Magnetic moments of Sc2BiCoO6 (Cc)

The starting structure is that of ScBiO3 (Cc), with the Bi on one of its sites replaced by Co.

Method
VASP relaxed the atoms and the lattice in PBE+U, with PBE PAW potentials (O, Sc_sv, Co, Bi), a 520 eV cutoff, Gaussian smearing of 0.05 eV, U = 3.32 eV on Co d and 5×5×3 k-points along the computed cell's own vectors. r2SCAN was run once at that geometry, with no U, from the same starting spins. The spins are collinear and spin–orbit coupling is left out, so no moment has an orbital part. An atom's moment is the part within a sphere round it, so the atoms' moments needn't add up to the cell's. In a test, such moments on V to Ni lay typically 0.2 to 0.4 μB from measured ordered moments. In a test, a search of spin orders like the one below ended with antiparallel spins for three in four known antiferromagnets, and with parallel ones for seven in eight ferromagnets.

Computing times, on virtual CPUs of a shared server
Method | k-points | Work | Runs | Total CPU time
PBE+U (VASP) | 5×5×3 | 1 cell of 20 atoms, relaxed | 16 | 9 h
r2SCAN (VASP) | 5×5×3 | 1 cell of 20 atoms, fixed geometry | 1 | 72 min
A total includes any relaxation, mostly from another method's geometry, and further runs for band edges, spin states, other properties or references, whose cells and meshes can differ.

The PBE+U formation energy is against the pure elements, each relaxed by the same method but with no U on Co. It includes the fitted corrections of Wang et al. (2021) that the Materials Project uses: −0.687 eV for each O and −1.638 eV for each Co. In a test on known compounds, such values lay typically 0.05 eV per atom from measured enthalpies, and over 0.18 in one case of ten. It doesn't show whether the crystal is stable against other compounds.

Structure
The crystal is monoclinic (Cc). Its 20-atom cell in JSON:
{"lattice_angstrom": [[4.8734, -2.9635, -0.1132], [4.8734, 2.9635, -0.1132], [-3.4307, 0.0, 9.1463]], "species": ["O", "O", "O", "O", "O", "O", "O", "O", "O", "O", "O", "O", "Sc", "Sc", "Sc", "Sc", "Co", "Co", "Bi", "Bi"], "fractional": [[0.7342, 0.5997, 0.3738], [0.7977, 0.8868, 0.6878], [0.2644, 0.8548, 0.5699], [0.7197, 0.1828, 0.4633], [0.0903, 0.203, 0.8129], [0.3617, 0.2614, 0.1303], [0.8868, 0.7977, 0.1878], [0.2614, 0.3617, 0.6303], [0.1828, 0.7197, 0.9633], [0.5997, 0.7342, 0.8738], [0.203, 0.0903, 0.3129], [0.8548, 0.2644, 0.0699], [0.5254, 0.9625, 0.4964], [0.7539, 0.2096, 0.2539], [0.9625, 0.5254, 0.9964], [0.2096, 0.7539, 0.7539], [0.995, 0.2301, 0.6109], [0.2301, 0.995, 0.1109], [0.1281, 0.5619, 0.3629], [0.5619, 0.1281, 0.8629]]}

Spin moments in μB, in the same order of atoms:
PBE+U: 0.00 0.01 0.14 0.21 0.15 −0.15 −0.01 0.15 −0.21 0.00 −0.15 −0.14 0.00 0.00 0.00 0.00 2.98 −2.98 0.01 −0.01
r2SCAN: 0.00 0.00 0.16 0.24 0.16 −0.17 0.00 0.17 −0.24 0.00 −0.16 −0.16 0.00 0.00 0.00 0.00 2.94 −2.94 0.01 −0.01

Results
Net spin moment of the 20-atom cell: PBE+U gives 0.00 μB, r2SCAN gives 0.00 μB
Formation energy: PBE+U gives −2.603 eV/atom
Volume: PBE+U gives 13.09 Å³ per atom

In PBE+U the state given has antiparallel spins that cancel, and a gap at the computed k-points. Its spins started with sizes of 4 μB on Co. The crystal was first relaxed from a start with parallel spins, and one other pattern of signs was then tried at that geometry. That lay 4 meV per atom of Co below the first state, so it was relaxed in its turn and is the one given. The first had parallel spins, with a net moment of 8.00 μB for this cell. So small a difference leaves the true order open. The same was done from low starting moments on Co, which ended 43 meV per atom higher, with up to 2.0 μB on Co. The relaxation kept the symmetry of the atoms and their starting spins. Any distortions of under 0.02 Å were then averaged out.